Computed properties of Ti4Mo5Al (P4/mmm)

This crystal was derived from Ti4Ru5Al (P4/mmm) by replacing Ru by Mo.

The geometry is from PBEsol (VASP, 450 eV cutoff) under symmetry constraints. Values from the machine-learned potential PET-OMat-S follow a separate relaxation.

Computing times, on virtual CPUs of a shared Intel Xeon server
Method | k-points | One run
PBEsol (VASP) | 11×11×2 | not given
PET-OMat-S | n/a | under 1 s on 1 CPU
PBEsol+DMFT (w2dynamics) | 12×12×2 | 20 min on 16 CPUs
One run is the wall time to compute the 10-atom cell from scratch, at fixed geometry with those k-points, plus any analysis of its bands, orbitals and charges, which differs between methods. DMFT's k-points and times are for primitive cells, which can have fewer atoms, and one run covers its bands and all the iterations of its loop.

The density of states is a broadened average over interpolated bands, and can be 20% or more from the value at the Fermi level itself.

Property | PBEsol | PET-OMat-S
Formation energy (eV/atom) | −0.061 | −0.051
Volume per atom (Å³) | 15.25 | 15.81
Bulk modulus (GPa) | n/a | 164
Density of states at E_F (states/eV per atom) | 1.18 | n/a

It has no band gap in PBEsol, and the states at the Fermi level are mainly Mo d and Ti d. Dynamical mean-field theory (PBEsol+DMFT in w2dynamics; U = 3.2 eV and J = 0.53 eV on Mo d; U = 3.7 eV and J = 0.57 eV on Ti d) describes the paramagnet at 600 K. Such results depend on U and J. The paramagnet is a Fermi liquid. It has a mass enhancement of 1.1 and no large unscreened d moment.

At 0 K, PET-OMat-S finds no imaginary vibration in a supercell of 40 atoms.

data_Ti4Mo5Al
_symmetry_space_group_name_H-M 'P4/mmm'
_symmetry_Int_Tables_number 123
_cell_length_a 3.212
_cell_length_b 3.212
_cell_length_c 14.781
_cell_angle_alpha 90
_cell_angle_beta 90
_cell_angle_gamma 90
loop_
_atom_site_label
_atom_site_fract_x
_atom_site_fract_y
_atom_site_fract_z
Al1 0 0 0.5
Ti1 0 0 0.102
Ti2 0 0 0.3072
Mo1 0.5 0.5 0
Mo2 0.5 0.5 0.2037
Mo3 0.5 0.5 0.4074